Crystal record: MnCo5Ni2 (I4/mmm)

MnCo5Ni2 was derived from Fe3Pt (Pm-3m) by replacing Fe by Co, then replacing 16.7% of the Co by Mn in an ordered pattern, then replacing Pt by Ni.

The geometry is from r2SCAN (our DFT code, 500 eV cutoff) under symmetry constraints. Single-point runs followed with PBEsol+SOC (VASP). Values from the hybrid HSE06 (our DFT code) and PBEsol (our DFT code) follow a separate relaxation.

Computing times, on virtual CPUs of a shared AMD EPYC server
Method | k-points | One run
r2SCAN (our DFT code) | 9×9×9 | 2.2 min on 1 CPU
PBEsol (our DFT code) | 9×9×9 | 63 s on 1 CPU
PBEsol+SOC (VASP) | 9×9×9 | not given
r2SCAN+rVV10 (our DFT code) | 9×9×9 | 93 s on 1 CPU
MS-B86bl (VASP) | 9×9×9 | not given
HSE06 (our DFT code) | 7×7×7 | 57 s on 12 CPUs
PBEsol+DMFT (w2dynamics) | 10×10×10 | not given
One run is the wall time to compute the 8-atom cell from scratch, at fixed geometry with those k-points, plus any analysis of its bands, orbitals and charges, which differs between methods. DMFT's k-points and times are for primitive cells, which can have fewer atoms, and one run covers its bands and all the iterations of its loop.

r2SCAN tends to overstate a metal's moments. The formation energy's elemental references include antiferromagnetic fcc Mn. HSE06 tends to make a metal's bands too wide and its moments too large, so a GGA is often nearer to measurement. The density of states is a broadened average over interpolated bands, and can be 20% or more from the value at the Fermi level itself. Bulk MnCo5Ni2 was computed with parallel spins. At its relaxed geometry under PBEsol, one antiparallel start ends about 100 meV per magnetic atom higher, and no other order was tried. That test may not hold for r2SCAN, which finds much larger moments.

The crystal is tetragonal, I4/mmm (No. 139), with a = 4.994 Å, c = 7.118 Å. Its sites are Mn 2b (0, 0, 1/2); Co 2a (0, 0, 0), 8f (1/4, 1/4, 1/4); Ni 4c (0, 1/2, 0).

Property | Method and value
Formation energy (eV/atom) | r2SCAN gives −0.060, HSE06 gives −0.228, PBEsol gives 0.024
Spin moment per atom (μB) | r2SCAN gives 1.76, HSE06 gives 1.86, PBEsol gives 1.41, PBEsol+SOC gives 1.54
Volume per atom (Å³) | r2SCAN gives 11.09, HSE06 gives 11.79, PBEsol gives 10.52
Bulk modulus (GPa) | PBEsol gives 213
Density of states at E_F (states/eV per atom) | r2SCAN gives 0.56, HSE06 gives 0.26, PBEsol gives 1.23, PBEsol+SOC gives 1.20
Shear modulus (GPa) | PBEsol gives 113
Debye temperature from elasticity (K) | PBEsol gives 530

It has no band gap in r2SCAN. It has none in HSE06 either. Dynamical mean-field theory (PBEsol+DMFT in w2dynamics; U = 7.3 eV and J = 0.88 eV on Co d; U = 6 eV and J = 0.76 eV on Mn d; U = 8.5 eV and J = 0.93 eV on Ni d) describes the paramagnet at 600 K. Such results depend on U and J. The paramagnet is a metal whose carriers scatter off the localised d electrons of Mn, so no mass enhancement is given. It has unscreened d moments of up to 3.2 μB.

At 0 K, r2SCAN finds no imaginary vibration at the zone centre.